Relaxed structures: MgHgS2

The amount of N in strained MgHgS2 was varied, by putting it in place of one S atom (next to 1 Hg and 3 Mg) in cells of 28, 16 and 8 atoms. In each cell the atoms and the lattice normal to the strained plane relaxed.

MgHgS2 (R3m), under +1.5% of biaxial strain in the (0001) plane ({111} on the underlying cubic axes), relaxed in AM05 (SIESTA):
{"group": "R3m", "cell": {"a": 4.158, "c": 19.734}, "sites": [["Hg", "3a", 0, 0, 0.0003], ["Mg", "3a", 0, 0, 0.5025], ["S", "3a", 0, 0, 0.3772], ["S", "3a", 0, 0, 0.87]]}

N substituting for S (next to 1 Hg and 3 Mg) in MgHgS2 (R3m), under +1.5% of biaxial strain in the (0001) plane ({111} on the underlying cubic axes), 7.14% N, relaxed in PBEsol (VASP):
{"group": "R3", "cell": {"a": 11.002, "c": 19.143}, "sites": [["Hg", "3a", 0, 0, 0.4524], ["Hg", "9b", 0.0503, 0.2423, 0.0923], ["Hg", "9b", 0.1403, 0.7142, 0.4285], ["Mg", "3a", 0, 0, 0.9226], ["Mg", "9b", 0.0397, 0.2002, 0.5871], ["Mg", "9b", 0.1471, 0.7184, 0.9231], ["N", "3a", 0, 0, 0.5652], ["S", "3a", 0, 0, 0.0514], ["S", "9b", 0.0477, 0.2357, 0.7163], ["S", "9b", 0.0541, 0.247, 0.2256], ["S", "9b", 0.1418, 0.7204, 0.5612], ["S", "9b", 0.1496, 0.7119, 0.0521]]}

N substituting for S (next to 1 Hg and 3 Mg) in MgHgS2 (R3m), under +1.5% of biaxial strain in the (0001) plane ({111} on the underlying cubic axes), 7.14% N, relaxed in AM05 (SIESTA):
{"group": "R3", "cell": {"a": 11.002, "c": 19.363}, "sites": [["Hg", "3a", 0, 0, 0.4538], ["Hg", "9b", 0.0524, 0.2436, 0.0922], ["Hg", "9b", 0.1406, 0.7142, 0.4286], ["Mg", "3a", 0, 0, 0.9232], ["Mg", "9b", 0.0397, 0.2005, 0.5874], ["Mg", "9b", 0.1475, 0.7188, 0.9232], ["N", "3a", 0, 0, 0.5651], ["S", "3a", 0, 0, 0.0517], ["S", "9b", 0.048, 0.2364, 0.7164], ["S", "9b", 0.0545, 0.2475, 0.2248], ["S", "9b", 0.1419, 0.7206, 0.5605], ["S", "9b", 0.1503, 0.7103, 0.0522]]}

N substituting for S (next to 1 Hg and 3 Mg) in MgHgS2 (R3m), under +1.5% of biaxial strain in the (0001) plane ({111} on the underlying cubic axes), 12.5% N, relaxed in PBEsol (VASP):
{"group": "R3m", "cell": {"a": 8.317, "c": 18.838}, "sites": [["Hg", "3a", 0, 0, 0.5186], ["Hg", "9b", 0.0065, 0.5032, 0.4991], ["Mg", "3a", 0, 0, 0.9932], ["Mg", "9b", 0.1907, 0.3813, 0.3231], ["N", "3a", 0, 0, 0.6342], ["S", "3a", 0, 0, 0.1243], ["S", "9b", 0.0055, 0.5027, 0.1212], ["S", "9b", 0.1686, 0.3373, 0.9665]]}

N substituting for S (next to 1 Hg and 3 Mg) in MgHgS2 (R3m), under +1.5% of biaxial strain in the (0001) plane ({111} on the underlying cubic axes), 12.5% N, relaxed in AM05 (SIESTA):
{"group": "R3m", "cell": {"a": 8.317, "c": 19.036}, "sites": [["Hg", "3a", 0, 0, 0.5197], ["Hg", "9b", 0.0076, 0.5038, 0.4991], ["Mg", "3a", 0, 0, 0.9935], ["Mg", "9b", 0.1904, 0.3807, 0.3231], ["N", "3a", 0, 0, 0.6341], ["S", "3a", 0, 0, 0.1244], ["S", "9b", 0.0073, 0.5037, 0.1214], ["S", "9b", 0.1689, 0.3377, 0.9659]]}

N substituting for S (next to 1 Hg and 3 Mg) in MgHgS2 (R3m), under +1.5% of biaxial strain in the (0001) plane ({111} on the underlying cubic axes), 25% N, spin-polarized, relaxed in PBEsol (VASP):
8
Lattice="-2.0792 3.6013 0 4.1585 0 -0.182 -1.5177 -0.8762 -11.9446" pbc="T T T"
S 0.394 2.601 -9.789
Mg 0.424 0.217 -9.059
S 0.58 0.307 -6.634
Hg -1.388 1.572 -5.566
N 2.026 1.142 -3.743
Mg 0.606 2.723 -3.411
S -0.341 2.177 -1.181
Hg 1.793 3.408 -0.366

N substituting for S (next to 1 Hg and 3 Mg) in MgHgS2 (R3m), under +1.5% of biaxial strain in the (0001) plane ({111} on the underlying cubic axes), 25% N, spin-polarized, relaxed in AM05 (SIESTA):
8
Lattice="-2.0792 3.6013 0 4.1584 0 -0.1841 -1.5187 -0.8768 -12.1071" pbc="T T T"
S 0.404 2.607 -9.937
Mg 0.435 0.224 -9.175
S 0.591 0.314 -6.723
Hg -1.397 1.567 -5.651
N 2.054 1.158 -3.796
Mg 0.567 2.7 -3.461
S -0.346 2.173 -1.18
Hg 1.782 3.402 -0.367
